Relaxed structures: Ag2CuSnS4

The amount of As in Ag2CuSnS4 was varied, by putting it in place of one S atom in cells of 32 and 8 atoms. In each cell the atoms and the lattice relaxed.

As substituting for S in Ag2CuSnS4 (I-4), 6.25% As, relaxed in r2SCAN:
32
Lattice="-5.7433 -5.7374 -0.0332 -5.6873 5.6813 -0.0077 -5.7551 -0.053 -10.9581" pbc="T T T"
Ag -11.437 5.59 -10.945
As -13.117 1.325 -9.775
S -7.208 1.546 -9.663
S -9.929 -1.611 -9.635
S -9.979 4.025 -9.632
Sn -11.465 -2.928 -8.27
Ag -14.385 -0.182 -8.175
Ag -8.567 0.002 -8.176
Sn -11.518 2.73 -8.243
S -10.158 -4.375 -6.81
S -12.69 -1.398 -6.817
S -6.99 -1.38 -6.778
S -10.157 1.346 -6.763
Ag -8.558 -2.881 -5.499
Cu -11.408 -0.05 -5.496
Cu -5.698 -0.022 -5.488
Ag -8.546 2.834 -5.524
S -7.113 -4.48 -4.178
S -10.071 -1.34 -4.194
S -4.332 -1.286 -4.177
S -7.065 1.267 -4.208
Ag -5.755 -2.858 -2.813
Sn -8.577 -0.028 -2.812
Sn -2.859 -0.023 -2.719
Ag -5.684 2.811 -2.747
S -9.906 1.412 -1.375
S -7.333 -1.532 -1.346
S -4.143 1.461 -1.261
S -7.268 4.159 -1.291
Cu -2.994 -2.847 -0.102
Ag -5.707 -0.102 -0.076
Cu -8.603 -2.88 -0.037

As substituting for S in Ag2CuSnS4 (I-4), 6.25% As, relaxed in PBEsol:
32
Lattice="-5.656 -5.6396 -0.0312 -5.6023 5.5859 -0.0076 -5.6664 -0.0495 -10.956" pbc="T T T"
Cu -8.487 2.749 -10.954
Ag -11.273 5.499 -10.945
As -12.941 1.264 -9.796
S -7.12 1.487 -9.672
S -9.756 -1.552 -9.632
S -9.819 3.988 -9.645
Sn -11.291 -2.879 -8.258
Sn -11.354 2.67 -8.251
Ag -14.18 -0.201 -8.165
Ag -8.435 0.001 -8.177
S -9.968 -4.313 -6.784
S -12.518 -1.352 -6.789
S -6.907 -1.338 -6.768
S -9.963 1.317 -6.752
Ag -8.429 -2.821 -5.502
Cu -11.229 -0.034 -5.49
Cu -5.611 -0.021 -5.487
Ag -8.41 2.793 -5.518
S -6.981 -4.356 -4.196
S -9.935 -1.343 -4.203
S -4.28 -1.291 -4.194
S -6.936 1.281 -4.219
Ag -5.66 -2.795 -2.801
Sn -8.444 -0.022 -2.806
Sn -2.811 -0.012 -2.727
Ag -5.6 2.77 -2.745
S -9.796 1.403 -1.355
S -7.199 -1.528 -1.326
S -4.115 1.456 -1.254
S -7.131 4.075 -1.283
Cu -2.96 -2.783 -0.111
Ag -5.599 -0.124 -0.08

As substituting for S in Ag2CuSnS4 (I-4), 6.25% As, relaxed in HSE06:
32
Lattice="-5.7606 -5.7937 -0.0348 -5.6839 5.7165 -0.0049 -5.7609 -0.068 -10.9805" pbc="T T T"
Ag -11.446 5.617 -10.966
As -13.15 1.313 -9.789
S -7.185 1.559 -9.671
S -9.941 -1.662 -9.632
S -10.015 4.025 -9.645
Sn -11.48 -2.979 -8.296
Ag -14.418 -0.228 -8.201
Ag -8.569 0.011 -8.191
Sn -11.523 2.758 -8.239
S -10.147 -4.411 -6.864
S -12.703 -1.434 -6.878
S -7.015 -1.427 -6.8
S -10.194 1.351 -6.798
Ag -8.56 2.848 -5.555
Ag -8.56 -2.94 -5.479
Cu -11.434 -0.071 -5.497
Cu -5.685 -0.037 -5.517
S -10.062 -1.365 -4.186
S -7.077 1.27 -4.23
S -7.141 -4.539 -4.106
S -4.318 -1.306 -4.15
Sn -8.564 -0.04 -2.86
Ag -5.757 -2.897 -2.781
Ag -5.678 2.82 -2.76
Sn -2.874 -0.045 -2.696
S -9.883 1.355 -1.382
S -7.354 -1.514 -1.348
S -7.262 4.182 -1.287
S -4.156 1.44 -1.249
Cu -3.042 -2.868 -0.141
Ag -5.713 -0.132 -0.1
Cu -8.622 -2.909 -0.05

As substituting for S in Ag2CuSnS4 (I-4), 25% As, relaxed in r2SCAN:
8
Lattice="5.6465 0.15 0.0742 0.1486 5.6887 -0.0088 2.9681 2.9106 5.6838" pbc="T T T"
As 4.148 1.581 1.294
S 1.662 4.178 1.48
Sn 5.706 2.96 2.855
Ag 3.045 5.807 2.902
S 4.533 4.469 4.403
S 7.149 7.276 4.428
Cu 5.799 5.914 5.649
Ag 3.23 8.492 5.629

As substituting for S in Ag2CuSnS4 (I-4), 25% As, relaxed in PBEsol:
8
Lattice="5.5806 0.1545 0.0604 0.1545 5.5782 -0.0169 2.9236 2.8502 5.6679" pbc="T T T"
As 4.078 1.52 1.254
S 1.667 4.133 1.473
Sn 5.636 2.899 2.826
Ag 3.009 5.699 2.898
S 4.451 4.39 4.399
S 7.089 7.127 4.422
Cu 5.704 5.82 5.609
Ag 3.211 8.307 5.593
